Relaxed structures: RhCo4Ni

Hydrostatic pressure was applied to RhCo4Ni. The atoms and the lattice relaxed at each pressure.

RhCo4Ni (P3m1), at 2 GPa, spin-polarized, relaxed in PBEsol (VASP):
{"group": "P3m1", "cell": {"a": 2.51, "c": 12.088}, "sites": [["Co", "1a", 0, 0, 0.0037], ["Co", "1b", "1/3", "2/3", 0.1671], ["Co", "1c", "2/3", "1/3", 0.3279], ["Co", "1c", "2/3", "1/3", 0.8429], ["Ni", "1a", 0, 0, 0.4906], ["Rh", "1b", "1/3", "2/3", 0.6678]]}

RhCo4Ni (P3m1), at 4 GPa, spin-polarized, relaxed in PBEsol (VASP):
{"group": "P3m1", "cell": {"a": 2.503, "c": 12.055}, "sites": [["Co", "1a", 0, 0, 0.0037], ["Co", "1b", "1/3", "2/3", 0.1671], ["Co", "1c", "2/3", "1/3", 0.3279], ["Co", "1c", "2/3", "1/3", 0.843], ["Ni", "1a", 0, 0, 0.4906], ["Rh", "1b", "1/3", "2/3", 0.6678]]}

RhCo4Ni (P3m1), at 6 GPa, spin-polarized, relaxed in PBEsol (VASP):
{"group": "P3m1", "cell": {"a": 2.497, "c": 12.023}, "sites": [["Co", "1a", 0, 0, 0.0037], ["Co", "1b", "1/3", "2/3", 0.1671], ["Co", "1c", "2/3", "1/3", 0.3279], ["Co", "1c", "2/3", "1/3", 0.843], ["Ni", "1a", 0, 0, 0.4905], ["Rh", "1b", "1/3", "2/3", 0.6678]]}
